Computed properties of BaCdSn2Se4 (C2/m)

BaCdSn2Se4 was derived from PbCdSn2Te4 (C2/m; itself made from PbSnTe2 by substitution) by replacing Te by Se, then replacing Pb by Ba.

Our DFT code relaxed the cell in r2SCAN, with our DFT code's soft PAW datasets, plane waves to 500 eV, Gaussian smearing of 0.1 eV. That geometry also served for the hybrid HSE06 (VASP). A copy was also relaxed with PBEsol (our DFT code).

Computing times, on virtual CPUs of a shared Intel Xeon server
Method | k-points | One run
r2SCAN (our DFT code) | 9×9×5 | 3.2 min on 4 CPUs
PBEsol (our DFT code) | 9×9×5 | 3.4 min on 2 CPUs
TASK (GPAW) | 9×9×5 | not given
DD-RSH-CAM (our DFT code) | 5×5×3 | 4.4 min on 2 CPUs
HSE06 (VASP) | 4×4×2 | not given
One run is the wall time to compute the 8-atom cell from scratch, at fixed geometry with those k-points, plus any analysis of its bands, orbitals and charges, which differs between methods. One run of DD-RSH-CAM (our DFT code) leaves out the run for its permittivity. Semilocal runs correct the energies, forces and stresses of HSE06 (VASP) for a coarse k-mesh, and a single run's time leaves them out.

A machine-learned potential finds that this structure, once disturbed, distorts and gains at least 8 meV per atom. The HSE06 k-mesh is coarse, which can put its gap about 0.05 eV off.

The crystal is monoclinic (C2/m). Its primitive cell in fractional coordinates:
a, b, c = 7.28, 7.28, 7.916 Å; α, β, γ = 101.77°, 101.77°, 34.77°
Cd 0 0 0
Sn 0.7428 0.7428 0.2259
Sn 0.2572 0.2572 0.7741
Se 0.3781 0.3781 0.0922
Se 0.1236 0.1236 0.3251
Se 0.8764 0.8764 0.6749
Se 0.6219 0.6219 0.9078
Ba 0.5 0.5 0.5

At 0 K, r2SCAN finds no imaginary vibration at the zone centre, though the machine-learned potential PET-OMat-S finds a vibration that is very soft or unstable.

Property | Method and value
Band gap (eV) | r2SCAN gives 1.31, HSE06 gives 1.57, PBEsol gives 0.78
Formation energy (eV/atom) | r2SCAN gives −0.937, PBEsol gives −0.819
Volume per atom (Å³) | r2SCAN gives 29.21, PBEsol gives 27.72
Harmonic-mean hole mass (m_e) | r2SCAN gives 0.44, HSE06 gives 0.43
Highest TO phonon at Γ (cm⁻¹) | r2SCAN gives 183, PBEsol gives 167

In r2SCAN the gap is indirect; the valence edge is mainly Se p.